Relaxed structures: CePdGa6

One point defect at a time was put into CePdGa6: Ga vacancy (next to 5 Ga); Ce-on-Ga antisite (next to 5 Ga); B interstitial. The perfect cell has 32 atoms. Its lattice was held, and the atoms relaxed.

CePdGa6 (P4/mmm), relaxed in PBEsol:
{"group": "P4/mmm", "cell": {"a": 4.313, "c": 7.788}, "sites": [["Ce", "1a", 0, 0, 0], ["Ga", "2h", 0.5, 0.5, 0.1505], ["Ga", "4i", 0, 0.5, 0.3259], ["Pd", "1b", 0, 0, 0.5]]}

A neutral Ce-on-Ga antisite (next to 5 Ga) in CePdGa6 (P4/mmm), 32-atom cell, spin-polarized, relaxed in PBEsol:
{"group": "I4mm", "cell": {"a": 8.627, "c": 15.575}, "sites": [["Ce", "2a", 0, 0, 0.4215], ["Ce", "8c", 0.2467, 0.2467, 0.7434], ["Ga", "2a", 0, 0, 0.2225], ["Ga", "2a", 0, 0, 0.672], ["Ga", "2a", 0, 0, 0.8212], ["Ga", "4b", 0, 0.5, 0.1515], ["Ga", "4b", 0, 0.5, 0.2995], ["Ga", "8d", 0, 0.2221, 0.0915], ["Ga", "8d", 0, 0.2416, 0.5821], ["Ga", "8d", 0, 0.2472, 0.9082], ["Ga", "8d", 0, 0.3222, 0.4174], ["Pd", "8c", 0.2464, 0.2464, 0.9977]]}
